Relaxed structures: MgV2O4

A uniaxial stress strained MgV2O4 along [001]. Positive strain is tensile. The atoms and the rest of the lattice relaxed, so that the only stress is the imposed one.

MgV2O4 (Fd-3m), spin-polarized, not the ground state, relaxed in r2SCAN+rVV10:
{"group": "Fd-3m", "origin": 2, "cell": {"a": 8.372}, "sites": [["Mg", "8b", 0.125, 0.125, 0.625], ["O", "32e", 0.0096, 0.0096, 0.2404], ["V", "16c", 0, 0, 0]]}

MgV2O4 (Fd-3m), -1.6% uniaxial strain along [001], spin-polarized, not the ground state, relaxed in r2SCAN:
{"group": "I4_1/amd", "origin": 2, "cell": {"a": 5.982, "c": 8.257}, "sites": [["Mg", "4a", 0, 0.25, 0.875], ["O", "16h", 0, 0.0223, 0.2567], ["V", "8d", 0, 0, 0.5]]}

MgV2O4 (Fd-3m), -1.6% uniaxial strain along [001], spin-polarized, not the ground state, relaxed in PBEsol:
{"group": "I4_1/amd", "origin": 2, "cell": {"a": 5.942, "c": 8.211}, "sites": [["Mg", "4a", 0, 0.25, 0.875], ["O", "16h", 0, 0.0225, 0.2566], ["V", "8d", 0, 0, 0.5]]}

MgV2O4 (Fd-3m), -1.6% uniaxial strain along [001], spin-polarized, not the ground state, relaxed in r2SCAN+rVV10:
{"group": "I4_1/amd", "origin": 2, "cell": {"a": 5.968, "c": 8.238}, "sites": [["Mg", "4a", 0, 0.25, 0.875], ["O", "16h", 0, 0.0221, 0.2565], ["V", "8d", 0, 0, 0.5]]}

MgV2O4 (Fd-3m), -0.8% uniaxial strain along [001], spin-polarized, not the ground state, relaxed in r2SCAN:
{"group": "I4_1/amd", "origin": 2, "cell": {"a": 5.957, "c": 8.324}, "sites": [["Mg", "4a", 0, 0.25, 0.875], ["O", "16h", 0, 0.0208, 0.2582], ["V", "8d", 0, 0, 0.5]]}

MgV2O4 (Fd-3m), -0.8% uniaxial strain along [001], spin-polarized, not the ground state, relaxed in PBEsol:
{"group": "I4_1/amd", "origin": 2, "cell": {"a": 5.921, "c": 8.278}, "sites": [["Mg", "4a", 0, 0.25, 0.875], ["O", "16h", 0, 0.0209, 0.2582], ["V", "8d", 0, 0, 0.5]]}

MgV2O4 (Fd-3m), -0.8% uniaxial strain along [001], spin-polarized, not the ground state, relaxed in r2SCAN+rVV10:
{"group": "I4_1/amd", "origin": 2, "cell": {"a": 5.943, "c": 8.305}, "sites": [["Mg", "4a", 0, 0.25, 0.875], ["O", "16h", 0, 0.0206, 0.2581], ["V", "8d", 0, 0, 0.5]]}

MgV2O4 (Fd-3m), +0.8% uniaxial strain along [001], spin-polarized, not the ground state, relaxed in r2SCAN:
{"group": "I4_1/amd", "origin": 2, "cell": {"a": 5.912, "c": 8.458}, "sites": [["Mg", "4a", 0, 0.25, 0.875], ["O", "16h", 0, 0.018, 0.261], ["V", "8d", 0, 0, 0.5]]}

MgV2O4 (Fd-3m), +0.8% uniaxial strain along [001], spin-polarized, not the ground state, relaxed in PBEsol:
{"group": "I4_1/amd", "origin": 2, "cell": {"a": 5.881, "c": 8.411}, "sites": [["Mg", "4a", 0, 0.25, 0.875], ["O", "16h", 0, 0.0181, 0.2612], ["V", "8d", 0, 0, 0.5]]}

MgV2O4 (Fd-3m), +0.8% uniaxial strain along [001], spin-polarized, not the ground state, relaxed in r2SCAN+rVV10:
{"group": "I4_1/amd", "origin": 2, "cell": {"a": 5.898, "c": 8.439}, "sites": [["Mg", "4a", 0, 0.25, 0.875], ["O", "16h", 0, 0.0178, 0.2609], ["V", "8d", 0, 0, 0.5]]}

MgV2O4 (Fd-3m), +1.6% uniaxial strain along [001], spin-polarized, not the ground state, relaxed in r2SCAN:
{"group": "I4_1/amd", "origin": 2, "cell": {"a": 5.892, "c": 8.525}, "sites": [["Mg", "4a", 0, 0.25, 0.875], ["O", "16h", 0, 0.0168, 0.2623], ["V", "8d", 0, 0, 0.5]]}

MgV2O4 (Fd-3m), +1.6% uniaxial strain along [001], spin-polarized, not the ground state, relaxed in PBEsol:
{"group": "I4_1/amd", "origin": 2, "cell": {"a": 5.862, "c": 8.478}, "sites": [["Mg", "4a", 0, 0.25, 0.875], ["O", "16h", 0, 0.0168, 0.2626], ["V", "8d", 0, 0, 0.5]]}

MgV2O4 (Fd-3m), +1.6% uniaxial strain along [001], spin-polarized, not the ground state, relaxed in r2SCAN+rVV10:
{"group": "I4_1/amd", "origin": 2, "cell": {"a": 5.878, "c": 8.506}, "sites": [["Mg", "4a", 0, 0.25, 0.875], ["O", "16h", 0, 0.0165, 0.2622], ["V", "8d", 0, 0, 0.5]]}

MgV2O4 (Fd-3m), +1.6% uniaxial strain along [001], other dimensions held, spin-polarized, not the ground state, relaxed in r2SCAN:
{"group": "I4_1/amd", "origin": 2, "cell": {"a": 5.933, "c": 8.525}, "sites": [["Mg", "4a", 0, 0.25, 0.875], ["O", "16h", 0, 0.0182, 0.2617], ["V", "8d", 0, 0, 0.5]]}

MgV2O4 (Fd-3m), +1.6% uniaxial strain along [001], other dimensions held, spin-polarized, not the ground state, relaxed in PBEsol:
{"group": "I4_1/amd", "origin": 2, "cell": {"a": 5.901, "c": 8.478}, "sites": [["Mg", "4a", 0, 0.25, 0.875], ["O", "16h", 0, 0.0181, 0.2619], ["V", "8d", 0, 0, 0.5]]}

MgV2O4 (Fd-3m), +1.6% uniaxial strain along [001], other dimensions held, spin-polarized, not the ground state, relaxed in r2SCAN+rVV10:
{"group": "I4_1/amd", "origin": 2, "cell": {"a": 5.92, "c": 8.506}, "sites": [["Mg", "4a", 0, 0.25, 0.875], ["O", "16h", 0, 0.0179, 0.2616], ["V", "8d", 0, 0, 0.5]]}
